Relaxed structures: Ru2CoNi

The amount of Fe in Ru2CoNi was varied, by putting it in place of one Ru atom in cells of 32, 16 and 8 atoms. In each cell the atoms and the lattice relaxed.

Fe substituting for Ru in Ru2CoNi (Pmmm), 6.25% Fe, spin-polarized, relaxed in PBEsol:
{"group": "Fmm2", "cell": {"a": 10.243, "b": 14.414, "c": 10.228}, "sites": [["Co", "16e", 0.1247, 0.1247, 0.4997], ["Co", "16e", 0.1254, 0.1254, 0.0004], ["Fe", "4a", 0, 0, 0.3759], ["Ni", "16e", 0.124, 0.1241, 0.251], ["Ni", "16e", 0.1253, 0.1251, 0.7497], ["Ru", "4a", 0, 0, 0.1238], ["Ru", "4a", 0, 0, 0.6217], ["Ru", "4a", 0, 0, 0.8758], ["Ru", "8b", 0.25, 0.25, 0.1236], ["Ru", "8b", 0.25, 0.25, 0.3753], ["Ru", "8c", 0, 0.2497, 0.876], ["Ru", "8c", 0, 0.25, 0.1244], ["Ru", "8d", 0.249, 0, 0.3762], ["Ru", "8d", 0.2496, 0, 0.1242]]}

Fe substituting for Ru in Ru2CoNi (Pmmm), 6.25% Fe, spin-polarized, relaxed in r2SCAN (doubtful):
{"group": "Fmm2", "cell": {"a": 10.364, "b": 14.402, "c": 10.393}, "sites": [["Co", "16e", 0.1245, 0.1258, 0.9996], ["Co", "16e", 0.1261, 0.1243, 0.4998], ["Fe", "4a", 0, 0, 0.625], ["Ni", "16e", 0.1243, 0.1243, 0.75], ["Ni", "16e", 0.1252, 0.1255, 0.2501], ["Ru", "4a", 0, 0, 0.1252], ["Ru", "4a", 0, 0, 0.3758], ["Ru", "4a", 0, 0, 0.8767], ["Ru", "8b", 0.25, 0.25, 0.1255], ["Ru", "8b", 0.25, 0.25, 0.3749], ["Ru", "8c", 0, 0.2495, 0.6252], ["Ru", "8c", 0, 0.2499, 0.3747], ["Ru", "8d", 0.2491, 0, 0.1253], ["Ru", "8d", 0.2492, 0, 0.8741]]}

Fe substituting for Ru in Ru2CoNi (Pmmm), 12.5% Fe, spin-polarized, relaxed in PBEsol:
{"group": "Fmm2", "cell": {"a": 7.202, "b": 10.215, "c": 10.203}, "sites": [["Co", "16e", 0.2491, 0.125, 0.4999], ["Fe", "4a", 0, 0, 0.6244], ["Ni", "16e", 0.2491, 0.1243, 0.7493], ["Ru", "4a", 0, 0, 0.124], ["Ru", "4a", 0, 0, 0.378], ["Ru", "4a", 0, 0, 0.8756], ["Ru", "8c", 0, 0.2488, 0.6244], ["Ru", "8c", 0, 0.2495, 0.8762]]}

Fe substituting for Ru in Ru2CoNi (Pmmm), 12.5% Fe, spin-polarized, relaxed in r2SCAN (doubtful):
{"group": "Fmm2", "cell": {"a": 7.207, "b": 10.351, "c": 10.365}, "sites": [["Co", "16e", 0.2484, 0.1253, 0.5006], ["Fe", "4a", 0, 0, 0.3748], ["Ni", "16e", 0.2482, 0.1244, 0.2502], ["Ru", "4a", 0, 0, 0.1227], ["Ru", "4a", 0, 0, 0.6243], ["Ru", "4a", 0, 0, 0.875], ["Ru", "8c", 0, 0.2486, 0.8746], ["Ru", "8c", 0, 0.2491, 0.1254]]}

Fe substituting for Ru in Ru2CoNi (Pmmm), 25% Fe, spin-polarized, relaxed in PBEsol:
8
Lattice="-2.5381 3.5994 0 -2.5381 -3.5994 0 2.5381 0 5.0601" pbc="T T T"
Ru -2.538 0 1.225
Ru 0 0 1.267
Ni -1.269 -1.8 2.545
Ni -1.269 1.8 2.545
Ru -2.538 0 3.8
Fe 0 0 3.8
Co -1.269 -1.8 5.059
Co -1.269 1.8 5.059

Fe substituting for Ru in Ru2CoNi (Pmmm), 25% Fe, spin-polarized, relaxed in r2SCAN (doubtful):
8
Lattice="-2.6001 3.5645 0 -2.6001 -3.5645 0 2.6001 0 5.2252" pbc="T T T"
Co -1.3 -1.782 0.011
Co -1.3 1.782 0.011
Ru -2.6 0 1.316
Ru 0 0 1.255
Ni -1.3 -1.782 2.622
Ni -1.3 1.782 2.622
Ru -2.6 0 3.921
Fe 0 0 3.917
